Relaxed structures: Ni4TiSi3

In Ni4TiSi3, a fraction x of the Ni atoms was replaced by Pt. Every composition used one cell of 8 atoms with 4 of these sites, and the atoms and the lattice relaxed.

Ni4TiSi3 (Cmm2), relaxed in r2SCAN:
{"group": "Cmm2", "cell": {"a": 5.192, "b": 7.27, "c": 4.954}, "sites": [["Ni", "2a", 0, 0, 0.3647], ["Ni", "2b", 0, 0.5, 0.3322], ["Ni", "4c", 0.25, 0.25, 0.6411], ["Si", "2b", 0, 0.5, 0.8103], ["Si", "4c", 0.25, 0.25, 0.1682], ["Ti", "2a", 0, 0, 0.8743]]}

Ni3PtTiSi3 (Cmm2), relaxed in PBEsol:
{"group": "Cmm2", "cell": {"a": 5.291, "b": 7.394, "c": 5.082}, "sites": [["Ni", "2b", 0, 0.5, 0.3234], ["Ni", "4c", 0.25, 0.25, 0.6525], ["Pt", "2a", 0, 0, 0.3753], ["Si", "2b", 0, 0.5, 0.8044], ["Si", "4c", 0.25, 0.25, 0.1598], ["Ti", "2a", 0, 0, 0.8724]]}

Ni2Pt2TiSi3 (P2), unstable to distortion according to a learned potential, relaxed in PBEsol:
{"group": "P2", "cell": {"a": 4.654, "b": 5.12, "c": 4.698, "beta": 111.04}, "sites": [["Ni", "1a", 0, 0.3736, 0], ["Ni", "1b", 0, 0.6503, 0.5], ["Pt", "1c", 0.5, 0.6479, 0], ["Pt", "1d", 0.5, 0.3157, 0.5], ["Si", "1b", 0, 0.152, 0.5], ["Si", "1c", 0.5, 0.1647, 0], ["Si", "1d", 0.5, 0.8006, 0.5], ["Ti", "1a", 0, 0.8953, 0]]}

NiPt3TiSi3 (Cmm2), unstable to distortion according to a learned potential, relaxed in PBEsol:
{"group": "Cmm2", "cell": {"a": 5.47, "b": 7.763, "c": 5.171}, "sites": [["Ni", "2a", 0, 0, 0.3633], ["Pt", "2b", 0, 0.5, 0.3048], ["Pt", "4c", 0.25, 0.25, 0.6495], ["Si", "2b", 0, 0.5, 0.8045], ["Si", "4c", 0.25, 0.25, 0.1657], ["Ti", "2a", 0, 0, 0.8971]]}

Pt4TiSi3 (Cmm2), unstable to distortion according to a learned potential, relaxed in PBEsol (doubtful: the cells may differ in a second way, such as a distortion that only some of them made, so their differences needn't come from the stated change):
{"group": "Cmm2", "cell": {"a": 6.635, "b": 6.932, "c": 5.12}, "sites": [["Pt", "2a", 0, 0, 0.6629], ["Pt", "2b", 0, 0.5, 0.6824], ["Pt", "4c", 0.25, 0.25, 0.3345], ["Si", "2b", 0, 0.5, 0.1724], ["Si", "4c", 0.25, 0.25, 0.834], ["Ti", "2a", 0, 0, 0.1454]]}
